Relaxed structures: Ta3WC4

Hydrostatic pressure was applied to Ta3WC4. The atoms and the lattice relaxed at each pressure.

Ta3WC4 (R-3m), at 5 GPa, relaxed in PBEsol (Quantum ESPRESSO):
{"group": "R-3m", "cell": {"a": 3.109, "c": 30.412}, "sites": [["C", "6c", 0, 0, 0.1243], ["C", "6c", 0, 0, 0.3737], ["Ta", "3b", 0, 0, 0.5], ["Ta", "6c", 0, 0, 0.2506], ["W", "3a", 0, 0, 0]]}

Ta3WC4 (R-3m), at 10 GPa, relaxed in PBEsol (Quantum ESPRESSO):
{"group": "R-3m", "cell": {"a": 3.096, "c": 30.275}, "sites": [["C", "6c", 0, 0, 0.1244], ["C", "6c", 0, 0, 0.3737], ["Ta", "3b", 0, 0, 0.5], ["Ta", "6c", 0, 0, 0.2507], ["W", "3a", 0, 0, 0]]}

Ta3WC4 (R-3m), at 20 GPa, relaxed in PBEsol (Quantum ESPRESSO):
{"group": "R-3m", "cell": {"a": 3.071, "c": 30.048}, "sites": [["C", "6c", 0, 0, 0.1244], ["C", "6c", 0, 0, 0.3738], ["Ta", "3b", 0, 0, 0.5], ["Ta", "6c", 0, 0, 0.2506], ["W", "3a", 0, 0, 0]]}
